Relaxed structures from a DFT study of interstitial C in HfO2 (P21/c)

They can include metastable forms and reference structures, such as a clean host or a free molecule. Learned potentials proposed many of the starting structures, and made any amorphous part.

A periodic cell (CHf24O48, charge +2), relaxed in r2SCAN:
73
Lattice="5.9776 -5.1817 -5.2301 5.9776 5.1817 -5.2301 3.3847 0 10.4407" pbc="T T T"
O 8.474 0.941 -7.069
Hf 10.149 -0.186 -6.667
Hf 7.32 -2.817 -6.309
O 9.121 -1.916 -6.145
O 10.972 1.331 -5.345
O 6.216 -1.255 -5.081
O 11.375 -1.267 -5.097
O 6.253 3.897 -5.102
C 8.926 0.169 -4.711
O 8.246 1.306 -4.498
O 8.046 -3.417 -4.357
Hf 9.859 -2.532 -4.21
O 8.639 -0.699 -3.769
Hf 12.036 0.224 -3.722
Hf 6.56 0.196 -3.595
O 10.411 1.326 -2.752
O 5.34 -3.844 -2.714
O 5.188 1.362 -2.679
O 5.781 -1.33 -2.469
O 10.774 -1.349 -2.524
O 5.813 3.85 -2.491
O 7.605 0.872 -1.908
O 7.665 -4.337 -1.812
O 12.726 0.859 -1.822
O 2.434 0.77 -1.746
Hf 4.141 -0.253 -1.475
Hf 14.454 -0.201 -1.534
Hf 9.383 -0.145 -1.462
Hf 6.522 -2.829 -1.11
Hf 6.46 2.412 -1.093
O 8.2 -1.679 -0.88
O 8.186 3.451 -0.814
O 3.027 -1.777 -0.721
O 4.9 1.234 -0.105
O 9.991 1.263 -0.115
O 5.395 -1.231 0.125
O 10.495 -1.236 0.11
O 7.249 -3.455 0.794
O 7.212 1.719 0.777
O 12.293 1.727 0.788
Hf 8.951 -2.382 1.079
Hf 3.949 -2.309 1.111
Hf 8.908 2.82 1.074
Hf 6.096 0.216 1.538
Hf 11.127 0.222 1.535
Hf 0.899 0.188 1.554
O 2.625 -0.954 1.815
O 7.784 -0.872 1.81
O 12.844 -0.816 1.818
O 7.732 4.303 1.812
O 9.566 -3.843 2.483
O 4.488 1.288 2.487
O 9.535 1.345 2.503
O 4.988 -1.34 2.722
O 10.075 -1.33 2.747
O 10.043 3.841 2.707
O 6.792 0.883 3.432
Hf 3.39 -0.23 3.701
Hf 8.494 -0.223 3.705
Hf 5.618 -2.798 4.142
Hf 5.585 2.382 4.132
Hf 10.639 2.416 4.064
O 7.323 -1.736 4.411
O 7.293 3.487 4.429
O 9.13 -3.946 5.119
O 4.029 1.264 5.091
O 9.178 1.285 5.165
O 4.515 -1.252 5.334
O 6.311 1.744 6.046
Hf 8.033 -2.432 6.308
Hf 7.991 2.879 6.333
Hf 5.163 0.217 6.737
O 6.892 -0.873 7.042

A periodic cell (CHf24O48, charge +4), relaxed in r2SCAN:
73
Lattice="5.9776 -5.1817 -5.2301 5.9776 5.1817 -5.2301 3.3847 0 10.4407" pbc="T T T"
O 8.37 0.74 -6.945
Hf 10.091 -0.261 -6.713
Hf 7.338 2.395 -6.335
O 9.022 -1.874 -6.05
O 10.895 1.205 -5.322
O 11.361 -1.273 -5.119
O 6.219 -1.245 -5.145
O 6.196 3.94 -5.107
O 8.063 -3.537 -4.38
O 8.031 1.879 -4.344
Hf 9.877 2.667 -4.272
Hf 9.925 -2.291 -4.095
Hf 6.916 0.246 -3.725
Hf 12.066 0.202 -3.695
Hf 6.464 -5.017 -3.584
O 8.642 -0.857 -3.503
O 10.475 1.308 -2.758
O 5.155 -3.838 -2.669
O 5.306 1.286 -2.707
O 5.886 -1.398 -2.573
O 10.963 -1.323 -2.504
O 5.74 3.807 -2.487
O 7.579 -4.427 -1.943
O 7.612 0.811 -1.815
O 12.799 0.909 -1.825
Hf 4.461 -0.349 -1.546
Hf 9.352 -0.21 -1.543
Hf 14.465 -0.236 -1.528
Hf 6.517 -2.853 -1.099
Hf 6.475 2.342 -1.092
O 3.241 -1.955 -0.986
O 2.498 0.575 -1.025
O 8.226 -1.786 -0.86
O 8.175 3.456 -0.923
O 9.988 1.259 -0.161
O 4.879 1.202 -0.082
O 5.474 -1.31 0.062
O 10.477 -1.253 0.112
C 2.539 0.55 0.257
O 7.26 -3.513 0.749
O 7.18 1.731 0.79
O 12.24 1.779 0.808
O 2.743 -0.445 1.037
Hf 8.902 2.77 1.048
Hf 8.913 -2.356 1.071
Hf 6.009 0.208 1.524
Hf 11.12 0.221 1.501
O 7.695 -0.888 1.796
O 12.871 -0.826 1.781
O 7.804 4.312 1.805
O 4.399 1.366 2.511
O 9.54 1.364 2.473
O 9.758 -3.843 2.552
O 4.719 -1.318 2.625
O 9.992 -1.295 2.694
O 10.114 3.871 2.72
O 6.697 0.865 3.416
Hf 3.384 -0.146 3.744
Hf 8.432 -0.146 3.675
Hf 5.563 -2.813 4.092
Hf 10.551 -2.618 4.116
Hf 5.577 2.405 4.16
O 7.253 -1.668 4.429
O 7.301 3.435 4.416
O 3.994 1.231 5.12
O 9.136 1.266 5.113
O 9.104 -3.879 5.165
O 4.489 -1.253 5.285
O 6.263 1.727 6.114
Hf 7.949 -2.327 6.289
Hf 7.996 2.737 6.296
Hf 5.093 0.123 6.655
O 6.867 -0.755 7.088

A periodic cell (CHf24O48), relaxed in r2SCAN:
73
Lattice="5.9776 -5.1817 -5.2301 5.9776 5.1817 -5.2301 3.3847 0 10.4407" pbc="T T T"
O 8.552 1.006 -7.122
Hf 10.211 -0.12 -6.669
Hf 7.321 2.388 -6.288
O 8.821 -1.615 -5.885
O 10.959 1.339 -5.345
O 6.134 -1.331 -5.112
O 11.368 -1.309 -5.138
O 6.205 3.933 -5.108
C 8.679 -0.414 -5.046
O 8.071 -3.487 -4.432
O 7.957 1.933 -4.311
Hf 9.884 -2.505 -4.13
Hf 9.764 2.821 -4.147
Hf 6.903 0.199 -3.8
Hf 11.997 0.212 -3.746
O 8.628 -0.943 -3.531
O 10.403 1.297 -2.767
O 5.333 -3.839 -2.718
O 5.287 1.348 -2.733
O 10.91 -1.366 -2.522
O 5.802 -1.325 -2.516
O 5.837 3.854 -2.492
O 7.642 0.809 -1.853
O 12.726 0.856 -1.862
O 7.644 -4.32 -1.797
O 2.524 0.917 -1.813
Hf 14.427 -0.253 -1.547
Hf 4.249 -0.214 -1.544
Hf 9.385 -0.196 -1.522
Hf 6.49 -2.779 -1.114
Hf 6.479 2.354 -1.15
O 8.224 -1.727 -0.853
O 3.064 -1.69 -0.793
O 8.197 3.419 -0.838
O 9.991 1.236 -0.136
O 4.878 1.26 -0.13
O 10.508 -1.261 0.109
O 5.399 -1.23 0.093
O 12.319 1.655 0.735
O 7.242 -3.474 0.79
O 7.2 1.689 0.766
Hf 8.933 -2.391 1.066
Hf 8.912 2.779 1.077
Hf 0.912 0.195 1.55
Hf 6.063 0.179 1.514
Hf 11.151 0.202 1.534
O 7.758 -0.892 1.788
O 2.673 -0.81 1.808
O 7.72 4.269 1.791
O 12.819 -0.938 1.905
O 9.538 -3.879 2.485
O 4.486 1.295 2.504
O 9.566 1.302 2.473
O 4.947 -1.362 2.716
O 10.051 -1.37 2.737
O 10.035 3.831 2.735
O 6.787 0.868 3.398
Hf 3.372 -0.236 3.704
Hf 8.485 -0.236 3.697
Hf 10.586 -2.889 4.135
Hf 5.59 -2.827 4.114
Hf 5.606 2.353 4.148
O 7.262 -1.721 4.406
O 7.279 3.472 4.448
O 9.09 -3.963 5.104
O 4.034 1.244 5.106
O 9.13 1.237 5.072
O 4.504 -1.276 5.349
O 6.344 1.687 6.017
Hf 8.01 -2.393 6.319
Hf 8.048 2.821 6.345
Hf 5.154 0.208 6.75
O 6.838 -0.904 7.046

A periodic cell (CHf24O48, charge +1, atomic moments summing to 0.7 μB), relaxed in r2SCAN:
73
Lattice="5.9776 -5.1817 -5.2301 5.9776 5.1817 -5.2301 3.3847 0 10.4407" pbc="T T T"
O 8.492 0.93 -7.039
Hf 10.226 -0.189 -6.785
Hf 7.257 -2.695 -6.26
O 9.059 -1.765 -6.097
O 10.846 1.291 -5.365
O 6.228 -1.243 -5.125
O 11.35 -1.219 -5.127
O 6.13 3.851 -5.112
O 8.082 1.736 -4.492
O 7.962 -3.231 -4.315
Hf 9.775 -2.356 -4.147
Hf 9.823 2.762 -4.098
Hf 6.939 0.238 -3.727
Hf 12.008 0.208 -3.708
O 8.67 -0.776 -3.46
O 5.318 -3.855 -2.738
O 5.331 1.33 -2.734
O 10.441 1.339 -2.728
O 5.894 -1.349 -2.517
O 10.913 -1.343 -2.492
O 5.787 3.843 -2.508
O 7.662 -4.339 -1.852
O 7.629 0.893 -1.823
O 12.748 0.875 -1.818
Hf 4.461 -0.173 -1.567
O 2.463 0.669 -1.582
Hf 9.34 -0.213 -1.523
Hf 14.44 -0.225 -1.519
Hf 6.502 -2.868 -1.132
Hf 6.477 2.431 -1.089
O 8.182 -1.729 -0.824
O 2.842 -1.463 -0.801
O 8.178 3.483 -0.764
C 2.338 -0.171 -0.455
O 4.929 1.298 -0.131
O 9.995 1.256 -0.118
O 5.319 -1.26 0.081
O 10.472 -1.261 0.125
O 7.207 -3.485 0.779
O 7.199 1.725 0.813
O 12.301 1.73 0.806
Hf 8.917 -2.385 1.085
Hf 8.897 2.805 1.088
Hf 1.027 0.18 1.414
Hf 6.013 0.226 1.517
Hf 11.12 0.227 1.519
O 7.713 -0.888 1.794
O 12.824 -0.847 1.795
O 7.736 4.313 1.82
O 2.619 -1.013 1.9
O 9.652 -3.843 2.505
O 4.428 1.326 2.469
O 9.521 1.324 2.497
O 4.967 -1.345 2.722
O 10.025 -1.309 2.729
O 10.039 3.832 2.717
O 6.724 0.865 3.422
Hf 3.384 -0.228 3.697
Hf 8.425 -0.224 3.686
Hf 5.601 -2.817 4.145
Hf 10.574 2.316 4.11
Hf 5.559 2.378 4.148
O 7.304 -1.731 4.432
O 7.256 3.454 4.428
O 9.113 -3.919 5.081
O 4.009 1.24 5.113
O 9.097 1.228 5.106
O 4.523 -1.263 5.339
O 6.294 1.702 6.105
Hf 8.057 -2.404 6.32
Hf 8 2.823 6.333
Hf 5.141 0.151 6.716
O 6.912 -0.865 7.078

A periodic cell (CHf24O48, charge +3, atomic moments summing to 0.8 μB), relaxed in r2SCAN:
73
Lattice="5.9776 -5.1817 -5.2301 5.9776 5.1817 -5.2301 3.3847 0 10.4407" pbc="T T T"
O 8.387 0.753 -6.962
Hf 10.123 -0.245 -6.734
Hf 7.332 2.389 -6.33
O 9.038 -1.848 -6.068
O 10.883 1.226 -5.323
O 6.228 -1.263 -5.139
O 11.368 -1.256 -5.133
O 6.174 3.899 -5.126
O 8.023 1.852 -4.35
O 8.079 -3.461 -4.328
Hf 9.849 2.701 -4.257
Hf 9.91 -2.314 -4.114
Hf 6.91 0.229 -3.719
Hf 12.053 0.21 -3.703
Hf 6.54 -5.022 -3.634
O 8.649 -0.849 -3.5
O 10.464 1.316 -2.754
O 5.172 -3.829 -2.685
O 5.3 1.29 -2.71
O 5.866 -1.382 -2.559
O 10.96 -1.323 -2.509
O 5.75 3.801 -2.505
O 7.567 -4.424 -1.898
O 7.61 0.811 -1.812
O 12.789 0.899 -1.824
Hf 9.353 -0.212 -1.552
Hf 4.409 -0.311 -1.51
Hf 14.464 -0.238 -1.533
Hf 6.501 -2.845 -1.108
Hf 6.475 2.351 -1.103
O 3.216 -1.935 -0.958
O 2.487 0.582 -1.018
O 8.222 -1.784 -0.863
O 8.194 3.445 -0.937
O 9.991 1.254 -0.158
O 4.909 1.225 -0.089
O 5.464 -1.294 0.067
O 10.477 -1.256 0.106
C 2.355 0.497 0.31
O 7.241 -3.489 0.764
O 7.192 1.738 0.791
O 12.243 1.776 0.811
Hf 8.905 2.773 1.043
Hf 8.915 -2.365 1.068
O 2.802 -0.454 1.166
Hf 6.016 0.213 1.519
Hf 11.125 0.216 1.502
O 7.713 -0.879 1.783
O 12.873 -0.83 1.767
O 7.798 4.321 1.788
O 9.751 -3.847 2.538
O 4.432 1.371 2.512
O 9.543 1.356 2.47
O 4.771 -1.33 2.644
O 10.007 -1.313 2.7
O 10.099 3.856 2.707
O 6.718 0.864 3.414
Hf 8.444 -0.167 3.673
Hf 3.374 -0.142 3.703
Hf 5.571 -2.811 4.095
Hf 10.584 -2.652 4.132
Hf 5.579 2.395 4.149
O 7.261 -1.673 4.428
O 7.293 3.434 4.403
O 9.086 -3.885 5.14
O 3.986 1.224 5.104
O 9.133 1.245 5.11
O 4.49 -1.252 5.28
O 6.259 1.719 6.103
Hf 7.965 -2.335 6.302
Hf 7.999 2.74 6.294
Hf 5.093 0.114 6.655
O 6.86 -0.763 7.092

A periodic cell (CHf24O48, charge +4), relaxed in r2SCAN:
73
Lattice="5.9776 -5.1817 -5.2301 5.9776 5.1817 -5.2301 3.3847 0 10.4407" pbc="T T T"
O 8.525 0.875 -7.023
Hf 10.248 -0.196 -6.753
Hf 7.311 2.362 -6.293
Hf 7.416 -2.71 -6.199
O 9.09 -1.709 -5.989
O 10.955 1.292 -5.309
O 6.255 -1.236 -5.093
O 11.345 -1.241 -5.096
O 6.179 3.91 -5.063
O 8.05 -3.427 -4.353
O 8.055 1.714 -4.427
Hf 9.767 2.818 -4.184
Hf 9.776 -2.39 -4.085
Hf 6.878 0.23 -3.676
Hf 11.794 0.186 -3.664
O 8.606 -0.85 -3.403
O 5.302 -3.844 -2.739
O 5.25 1.329 -2.694
O 10.373 1.348 -2.726
O 5.788 -1.339 -2.499
O 10.925 -1.315 -2.524
O 5.799 3.827 -2.481
O 7.583 -4.349 -1.791
O 12.686 0.748 -1.808
O 7.563 0.843 -1.752
O 2.371 0.853 -1.808
Hf 4.232 -0.203 -1.487
Hf 9.294 -0.18 -1.54
Hf 14.473 -0.2 -1.402
Hf 6.446 -2.771 -1.168
Hf 6.424 2.391 -1.051
O 8.213 3.348 -0.859
O 3.039 -1.708 -0.825
O 8.161 -1.718 -0.778
O 9.996 1.252 -0.094
O 4.848 1.253 -0.043
O 5.394 -1.252 0.095
O 10.51 -1.245 0.069
O 12.339 1.725 0.78
O 7.367 -3.578 0.923
O 7.137 1.869 0.931
Hf 8.989 2.693 1.023
Hf 8.961 -2.08 1.097
C 8.45 -4.447 1.162
O 7.936 4.684 1.446
Hf 0.89 0.204 1.544
Hf 11.217 0.245 1.543
Hf 5.974 0.241 1.56
O 2.604 -0.875 1.765
O 12.87 -0.894 1.795
O 7.75 -0.742 1.776
O 9.183 -3.938 2.299
O 9.602 1.314 2.513
O 4.419 1.348 2.642
O 4.947 -1.352 2.671
O 10.068 -1.374 2.734
O 9.949 3.859 2.716
O 6.745 0.83 3.461
Hf 3.312 -0.331 3.615
Hf 8.487 -0.187 3.733
Hf 5.629 -2.804 4.124
Hf 5.687 2.426 4.091
O 7.363 3.395 4.314
O 7.359 -1.765 4.365
O 9.17 -3.914 5.074
O 9.098 1.262 5.137
O 4.577 -1.3 5.298
O 3.427 0.906 5.401
O 6.114 1.736 5.981
Hf 8.076 -2.384 6.285
Hf 8.031 2.757 6.343
Hf 5.232 0.081 6.781
O 6.915 -0.863 7.017

A periodic cell (CHf24O48, charge +4), relaxed in r2SCAN:
73
Lattice="5.9776 -5.1817 -5.2301 5.9776 5.1817 -5.2301 3.3847 0 10.4407" pbc="T T T"
O 8.489 0.833 -6.999
Hf 10.21 -0.223 -6.753
Hf 7.284 -2.722 -6.295
Hf 7.325 2.321 -6.298
O 9.034 -1.743 -6.046
O 10.864 1.227 -5.318
O 6.255 -1.289 -5.112
O 11.329 -1.278 -5.087
O 6.258 3.982 -5.147
O 8.104 -3.558 -4.539
O 8.048 1.687 -4.408
Hf 9.76 -2.4 -4.15
Hf 9.768 2.73 -4.075
Hf 6.912 0.163 -3.724
Hf 11.986 0.203 -3.681
O 8.557 -0.912 -3.415
O 4.893 1.214 -2.842
O 5.342 -3.906 -2.709
O 10.384 1.3 -2.693
O 5.71 -1.382 -2.47
O 10.86 -1.338 -2.491
O 5.817 3.739 -2.507
O 2.747 0.926 -2.03
O 7.667 -4.307 -1.833
O 7.414 0.843 -1.832
O 12.696 0.852 -1.769
Hf 9.284 -0.207 -1.508
Hf 14.39 -0.202 -1.516
Hf 4.386 -0.381 -1.25
Hf 6.479 -2.882 -1.054
Hf 6.486 2.441 -0.961
O 3.056 -1.736 -0.79
O 8.135 -1.703 -0.766
O 8.161 3.449 -0.759
O 4.908 1.204 -0.066
O 9.959 1.223 -0.086
O 10.478 -1.29 0.119
O 5.412 -1.338 0.228
O 7.218 -3.506 0.82
O 7.17 1.722 0.888
O 12.244 1.828 0.905
Hf 8.869 -2.334 1.109
Hf 8.882 2.729 1.136
Hf 0.954 0.215 1.539
Hf 11.117 0.201 1.543
Hf 6.011 0.198 1.62
O 2.63 -0.917 1.833
O 12.876 -0.829 1.765
O 7.756 4.321 1.831
O 7.724 -0.856 1.861
O 4.422 1.34 2.524
O 9.556 1.321 2.543
O 9.561 -3.845 2.566
O 10.042 -1.319 2.725
O 10.042 3.839 2.733
O 4.932 -1.359 2.774
O 6.715 0.876 3.512
Hf 3.359 -0.246 3.689
Hf 8.443 -0.201 3.733
Hf 5.503 2.426 4.084
Hf 5.574 -2.812 4.173
O 7.303 -1.743 4.456
O 7.251 3.451 4.454
O 9.092 -3.888 5.141
O 4.04 1.252 5.147
O 9.125 1.272 5.147
O 4.44 -1.306 5.334
Hf 8.145 2.969 6.242
Hf 8.072 -2.474 6.285
O 6.427 1.619 6.268
Hf 4.806 0.093 6.706
O 6.897 -0.513 6.929
C 6.978 0.855 7.257

A periodic cell (CHf24O48), relaxed in r2SCAN:
73
Lattice="5.9776 -5.1817 -5.2301 5.9776 5.1817 -5.2301 3.3847 0 10.4407" pbc="T T T"
O 8.522 0.864 -7.101
Hf 10.212 -0.224 -6.759
Hf 7.335 2.338 -6.384
Hf 7.345 -2.745 -6.335
O 9.026 -1.669 -5.963
O 10.845 1.244 -5.351
O 11.359 -1.261 -5.117
O 6.226 -1.2 -5.133
O 6.205 3.923 -5.131
O 8.06 1.696 -4.468
O 8.083 -3.468 -4.419
Hf 9.764 2.801 -4.157
Hf 9.755 -2.369 -4.136
Hf 6.883 0.221 -3.718
Hf 11.98 0.163 -3.722
O 8.577 -0.871 -3.407
O 5.28 -3.854 -2.769
O 5.316 1.349 -2.744
O 10.46 1.342 -2.748
O 10.875 -1.353 -2.516
O 5.79 -1.342 -2.501
O 5.812 3.848 -2.507
O 7.583 -4.314 -1.813
O 2.519 0.906 -1.827
O 7.619 0.881 -1.822
O 12.637 0.694 -1.668
Hf 4.219 -0.211 -1.537
Hf 9.317 -0.221 -1.522
Hf 14.585 -0.134 -1.531
Hf 6.418 -2.805 -1.088
Hf 6.452 2.375 -1.088
O 3.057 -1.721 -0.831
O 8.108 -1.721 -0.807
O 8.158 3.45 -0.804
C 12.79 -0.187 -0.353
O 9.975 1.256 -0.159
O 4.875 1.26 -0.129
O 5.348 -1.256 0.114
O 10.375 -1.321 0.09
O 7.179 1.733 0.802
O 7.144 -3.464 0.862
O 12.198 1.955 0.876
Hf 8.864 -2.358 1.101
Hf 8.918 2.796 1.101
Hf 11.275 0.169 1.374
Hf 0.886 0.232 1.503
Hf 5.999 0.229 1.512
O 2.589 -0.891 1.794
O 7.699 -0.849 1.788
O 7.76 4.322 1.826
O 12.791 -1.079 1.937
O 9.573 -3.829 2.477
O 4.402 1.316 2.491
O 9.547 1.33 2.466
O 4.907 -1.317 2.721
O 10.023 -1.326 2.699
O 10.123 3.833 2.692
O 6.745 0.914 3.393
Hf 8.489 -0.183 3.65
Hf 3.309 -0.231 3.685
Hf 5.454 2.315 4.113
Hf 5.534 -2.735 4.158
O 7.322 -1.757 4.34
O 7.074 3.617 4.391
O 9.224 -3.827 5.082
O 3.955 1.226 5.107
O 9.105 1.301 5.064
O 4.488 -1.243 5.307
O 6.333 1.709 5.95
Hf 8.035 -2.354 6.279
Hf 8.072 2.778 6.317
Hf 5.17 0.225 6.726
O 6.923 -0.785 6.982

A periodic cell (CHf48O96, charge +2), relaxed in r2SCAN:
145
Lattice="-4.249 10.3634 -5.2171 -4.249 -10.3634 -5.2171 -6.8419 0 10.4537" pbc="T T T"
Hf -7.616 0.218 -8.91
O -8.687 -1.32 -7.72
O -6.849 -4.314 -7.013
O -6.871 0.865 -7.019
Hf -10.256 -0.206 -6.729
Hf -8.044 -2.804 -6.31
Hf -8.052 2.366 -6.282
O -6.327 3.492 -6.108
O -6.306 -1.723 -6.041
O -4.498 1.254 -5.359
O -4.49 -9.13 -5.328
O -4.43 -3.893 -5.284
O -9.615 1.256 -5.311
O -4.5 6.427 -5.338
O -9.097 -1.257 -5.105
O -7.29 -3.461 -4.417
O -7.287 1.729 -4.434
O -7.278 6.862 -4.437
Hf -5.624 -7.599 -4.15
Hf -10.663 -2.375 -4.123
Hf -5.619 -2.325 -4.146
Hf -5.571 2.802 -4.143
Hf -5.588 7.994 -4.12
Hf -8.473 -4.97 -3.699
Hf -8.485 0.229 -3.696
Hf -3.352 0.2 -3.697
Hf -8.479 5.373 -3.677
Hf -3.348 5.393 -3.676
Hf -3.681 -4.986 -3.598
O -6.736 -6.048 -3.407
O -11.851 -0.87 -3.4
O -6.759 -0.844 -3.422
O -6.744 4.291 -3.42
O -4.927 -9.012 -2.715
O -10.04 -3.857 -2.717
O -5.029 -3.81 -2.689
O -10.047 1.332 -2.704
O -4.913 1.336 -2.743
O -4.908 6.52 -2.726
O -4.466 -6.498 -2.47
O -9.542 -1.334 -2.494
O -4.455 -1.339 -2.494
O -9.541 3.85 -2.474
O -4.434 3.842 -2.497
O -2.633 -4.31 -1.909
O -7.753 -4.324 -1.794
O -7.718 0.895 -1.822
O -2.601 0.856 -1.824
O -7.688 6.061 -1.822
O -12.875 0.799 -1.742
Hf -6.086 -5.409 -1.459
Hf -11.115 -0.237 -1.526
Hf -6.023 -0.219 -1.52
Hf -5.992 4.958 -1.527
Hf -8.908 -2.805 -1.079
Hf -3.799 -2.797 -1.051
Hf -8.878 2.397 -1.098
Hf -3.8 2.356 -1.101
Hf -8.841 7.553 -1.108
O -12.223 3.284 -0.91
O -7.217 -6.901 -0.764
O -12.283 -1.757 -0.809
O -7.19 -1.714 -0.795
O -2.087 -1.721 -0.783
O -2.079 3.438 -0.816
O -7.176 3.473 -0.792
O -7.158 8.658 -0.783
O -10.48 -3.927 -0.102
O -5.362 -3.942 -0.094
O -10.456 1.248 -0.103
O -5.362 1.24 -0.117
O -5.341 6.432 -0.118
O -10.358 6.526 -0.111
O -4.896 -6.453 0.134
O -10.011 -6.444 0.127
O -9.989 -1.257 0.118
O -4.875 -1.283 0.13
O -9.967 3.925 0.143
O -4.863 3.913 0.118
O -8.171 -8.626 0.842
O -13.281 -3.461 0.821
O -8.157 -3.474 0.788
O -8.148 1.703 0.801
O -3.057 1.693 0.792
O -8.106 6.884 0.816
O -13.296 1.802 0.879
Hf -11.468 2.663 1.018
Hf -6.457 -7.539 1.141
Hf -11.562 -2.381 1.084
Hf -6.441 -2.405 1.101
Hf -6.43 2.794 1.092
Hf -9.335 -4.966 1.521
Hf -9.287 0.192 1.525
Hf -4.234 0.196 1.539
O -12.704 4.5 1.459
Hf -9.289 5.404 1.524
O -7.621 -6.024 1.823
O -2.517 -0.889 1.824
O -12.72 -0.844 1.789
O -7.629 4.277 1.83
O -7.622 -0.918 1.854
O -5.77 -3.85 2.505
O -10.931 -3.846 2.517
O -10.874 1.292 2.48
O -5.8 1.314 2.502
O -10.917 6.514 2.489
O -10.415 -1.351 2.72
O -5.303 -1.335 2.744
O -10.575 3.827 2.715
O -5.307 3.834 2.73
O -10.403 9.021 2.729
O -10.415 -6.519 2.757
O -8.598 -4.237 3.36
O -8.582 0.866 3.418
O -3.479 0.881 3.42
O -8.614 6.023 3.428
Hf -11.995 -5.416 3.705
Hf -12.002 -0.202 3.69
Hf -6.872 -0.215 3.714
Hf -6.871 4.952 3.71
Hf -6.926 -5.369 3.769
Hf -11.961 5.02 3.774
Hf -9.765 -8.005 4.137
Hf -9.799 -2.76 4.064
Hf -9.773 2.363 4.137
Hf -4.669 2.365 4.145
Hf -9.748 7.554 4.156
O -8.083 3.469 4.433
O -8.07 -1.73 4.496
O -6.227 1.265 5.115
O -10.823 -1.276 5.339
O -10.86 3.934 5.348
O -10.853 9.091 5.344
O -10.885 -6.43 5.367
O -5.712 -1.216 5.356
C -8.155 -4.996 5.732
O -8.823 -3.856 5.946
O -9.021 1.688 6.018
Hf -7.159 -2.296 6.32
Hf -7.314 2.795 6.314
Hf -5.053 0.242 6.771
O -8.515 -0.987 7.059
O -8.485 4.296 7.056
O -6.661 1.323 7.725
Hf -7.743 -0.237 8.933

A periodic cell (CHf48O96, charge +4), relaxed in r2SCAN:
145
Lattice="-4.249 10.3634 -5.2171 -4.249 -10.3634 -5.2171 -6.8419 0 10.4537" pbc="T T T"
Hf -7.998 0.17 -8.76
O -8.74 -1.341 -7.671
O -6.903 0.795 -7.119
O -6.894 -4.313 -7.023
Hf -10.369 -0.236 -6.65
Hf -8.052 -2.817 -6.268
Hf -8.039 2.386 -6.267
O -6.32 -1.698 -6.111
O -6.306 3.435 -6.032
O -4.474 -9.079 -5.267
O -4.51 -3.928 -5.349
O -9.605 1.235 -5.294
O -4.474 1.254 -5.297
O -4.473 6.431 -5.325
O -9.154 -1.273 -5.091
O -9.114 3.883 -5.099
O -7.298 -3.455 -4.416
O -7.258 1.69 -4.439
O -7.321 6.877 -4.412
Hf -5.653 -7.524 -4.134
Hf -10.707 -2.403 -4.109
Hf -5.57 -2.387 -4.144
Hf -5.565 2.819 -4.112
Hf -5.636 7.932 -4.141
Hf -8.49 -4.977 -3.693
Hf -3.36 -4.962 -3.675
Hf -8.434 0.198 -3.715
Hf -3.331 0.205 -3.659
Hf -8.485 5.359 -3.683
Hf -3.374 5.41 -3.698
O -6.761 -6.036 -3.412
O -6.72 -0.868 -3.444
O -6.758 4.296 -3.408
O -11.864 -0.797 -3.341
O -5.066 -9.002 -2.659
O -10.045 -3.874 -2.699
O -4.926 -3.855 -2.728
O -10.049 1.272 -2.684
O -4.898 1.334 -2.709
O -4.942 6.52 -2.71
O -4.435 -6.538 -2.506
O -9.472 -1.4 -2.521
O -4.422 -1.344 -2.5
O -9.563 3.8 -2.483
O -4.431 3.859 -2.497
O -7.719 -4.364 -1.799
O -2.608 -4.328 -1.81
O -7.727 0.839 -1.806
O -2.566 0.881 -1.791
O -7.743 6.028 -1.787
Hf -6.005 -5.433 -1.509
Hf -10.899 -0.346 -1.535
Hf -5.992 -0.228 -1.526
Hf -6.015 4.957 -1.516
Hf -8.823 -2.864 -1.084
Hf -3.81 -2.823 -1.092
Hf -8.869 2.351 -1.08
Hf -3.799 2.372 -1.087
Hf -8.934 7.51 -1.09
O -12.127 -1.929 -0.954
O -12.852 0.589 -0.995
O -7.187 -6.949 -0.78
O -7.145 -1.757 -0.819
O -2.073 -1.746 -0.815
O -12.297 3.36 -0.791
O -7.176 3.434 -0.805
O -2.062 3.464 -0.816
O -7.244 8.623 -0.751
O -10.446 -3.961 -0.089
O -5.362 -3.959 -0.111
O -10.474 1.22 -0.068
O -5.359 1.241 -0.113
O -10.486 6.418 -0.103
O -5.385 6.437 -0.089
O -9.982 -6.459 0.135
O -9.904 -1.289 0.098
O -4.86 -1.272 0.119
O -9.967 3.933 0.131
O -4.871 3.918 0.113
C -12.808 0.564 0.288
O -8.141 -3.49 0.812
O -8.176 1.72 0.828
O -3.07 1.723 0.821
O -8.199 -8.668 0.912
O -13.303 -3.31 0.898
O -13.244 1.661 0.876
O -8.19 6.931 0.856
Hf -11.465 -2.508 0.976
Hf -6.455 -7.605 1.107
Hf -6.425 -2.397 1.089
O -12.617 -0.431 1.07
Hf -6.432 2.789 1.092
Hf -11.405 2.909 1.156
Hf -9.3 -4.988 1.537
Hf -9.328 0.214 1.545
Hf -4.24 0.2 1.53
Hf -9.308 5.415 1.556
O -7.619 -6.084 1.83
O -7.647 -0.903 1.806
O -2.486 -0.856 1.823
O -12.724 4.274 1.807
O -7.603 4.314 1.809
O -10.88 -3.856 2.487
O -5.81 -3.892 2.504
O -5.816 1.312 2.5
O -10.94 1.369 2.532
O -10.904 6.524 2.514
O -10.46 -6.489 2.725
O -5.323 -1.372 2.72
O -10.657 -1.315 2.66
O -5.3 3.82 2.731
O -10.385 3.864 2.748
O -10.364 9.042 2.752
O -8.61 -4.351 3.448
O -8.642 0.826 3.434
O -3.55 0.826 3.473
O -8.627 5.971 3.485
Hf -6.88 -5.414 3.694
Hf -12.042 -5.349 3.684
Hf -6.899 -0.24 3.674
Hf -6.869 4.935 3.69
Hf -11.984 4.968 3.726
Hf -11.956 -0.135 3.813
Hf -9.882 -7.794 4.142
Hf -9.796 -2.817 4.13
Hf -9.734 7.553 4.131
Hf -9.744 2.382 4.177
Hf -4.677 2.373 4.161
O -8.091 -1.739 4.408
O -8.014 3.407 4.421
O -6.246 1.219 5.116
O -10.84 -6.44 5.338
O -5.777 -1.29 5.311
O -10.846 -1.246 5.34
O -10.847 3.921 5.35
O -10.887 9.115 5.379
O -9.055 -3.463 6.027
O -9.001 1.716 6.06
Hf -7.341 -2.418 6.303
Hf -7.302 2.804 6.307
Hf -5.139 0.11 6.636
O -8.474 4.355 6.989
O -8.432 -0.863 7.054
O -6.432 1.332 7.791
Hf -7.735 -0.247 8.95
